Relaxed structures: Au3In

The amount of Sn in Au3In was varied, by putting it in place of one In atom in cells of 32 and 16 atoms. In each cell the atoms and the lattice relaxed.

Au3In (Pmmn), relaxed in revPBE (GPAW):
{"group": "Pmmn", "origin": 2, "cell": {"a": 4.813, "b": 6.133, "c": 5.278}, "sites": [["Au", "2b", 0.25, 0.75, 0.3376], ["Au", "4e", 0.25, 0.5016, 0.8355], ["In", "2a", 0.25, 0.25, 0.331]]}

Sn substituting for In in Au3In (Pmmn), 12.5% Sn, relaxed in r2SCAN (VASP):
{"group": "Imm2", "cell": {"a": 9.449, "b": 12.012, "c": 10.437}, "sites": [["Au", "4c", 0.2485, 0.5, 0.4162], ["Au", "4c", 0.2498, 0.5, 0.9187], ["Au", "4d", 0, 0.1248, 0.334], ["Au", "4d", 0, 0.1254, 0.8331], ["Au", "4d", 0, 0.2476, 0.0815], ["Au", "4d", 0, 0.2503, 0.5818], ["Au", "4d", 0, 0.3717, 0.3348], ["Au", "4d", 0, 0.3733, 0.8314], ["Au", "8e", 0.2488, 0.126, 0.6677], ["Au", "8e", 0.2495, 0.1228, 0.166], ["In", "2a", 0, 0, 0.0833], ["In", "2a", 0, 0, 0.5856], ["In", "2b", 0, 0.5, 0.5841], ["In", "8e", 0.2496, 0.2508, 0.9152], ["Sn", "2b", 0, 0.5, 0.0884]]}

Sn substituting for In in Au3In (Pmmn), 12.5% Sn, relaxed in PBEsol (VASP):
{"group": "Imm2", "cell": {"a": 9.419, "b": 11.806, "c": 10.336}, "sites": [["Au", "4c", 0.2492, 0.5, 0.416], ["Au", "4c", 0.2494, 0, 0.4165], ["Au", "4d", 0, 0.1257, 0.8333], ["Au", "4d", 0, 0.1258, 0.3332], ["Au", "4d", 0, 0.2487, 0.0832], ["Au", "4d", 0, 0.2501, 0.5829], ["Au", "4d", 0, 0.3728, 0.3345], ["Au", "4d", 0, 0.3734, 0.8311], ["Au", "8e", 0.2487, 0.1251, 0.6682], ["Au", "8e", 0.2496, 0.1234, 0.1662], ["In", "2a", 0, 0, 0.0831], ["In", "2a", 0, 0, 0.584], ["In", "2b", 0, 0.5, 0.5833], ["In", "8e", 0.2496, 0.2507, 0.9164], ["Sn", "2b", 0, 0.5, 0.0848]]}

Sn substituting for In in Au3In (Pmmn), 25% Sn, relaxed in r2SCAN (VASP):
{"group": "Fmm2", "cell": {"a": 9.474, "b": 12.125, "c": 10.343}, "sites": [["Au", "8c", 0, 0.124, 0.5836], ["Au", "8c", 0, 0.1295, 0.0822], ["Au", "8c", 0, 0.2483, 0.3307], ["Au", "8d", 0.2442, 0, 0.1675], ["Au", "16e", 0.2485, 0.125, 0.4175], ["In", "4a", 0, 0, 0.3359], ["In", "8b", 0.25, 0.25, 0.1648], ["Sn", "4a", 0, 0, 0.8362]]}

Sn substituting for In in Au3In (Pmmn), 25% Sn, relaxed in PBEsol (VASP):
{"group": "Fmm2", "cell": {"a": 9.437, "b": 11.908, "c": 10.26}, "sites": [["Au", "8c", 0, 0.1249, 0.583], ["Au", "8c", 0, 0.1285, 0.0826], ["Au", "8c", 0, 0.2491, 0.3326], ["Au", "8d", 0.2455, 0, 0.1661], ["Au", "16e", 0.2486, 0.1247, 0.4176], ["In", "4a", 0, 0, 0.3341], ["In", "8b", 0.25, 0.25, 0.1664], ["Sn", "4a", 0, 0, 0.8339]]}

Sn substituting for In in Au3In (Pmmn), 25% Sn, relaxed in revPBE (GPAW):
{"group": "Fmm2", "cell": {"a": 9.657, "b": 12.343, "c": 10.529}, "sites": [["Au", "8c", 0, 0.1237, 0.5843], ["Au", "8c", 0, 0.1305, 0.0818], ["Au", "8c", 0, 0.248, 0.3319], ["Au", "8d", 0.243, 0, 0.166], ["Au", "16e", 0.2484, 0.1248, 0.4174], ["In", "4a", 0, 0, 0.3356], ["In", "8b", 0.25, 0.25, 0.1656], ["Sn", "4a", 0, 0, 0.8358]]}
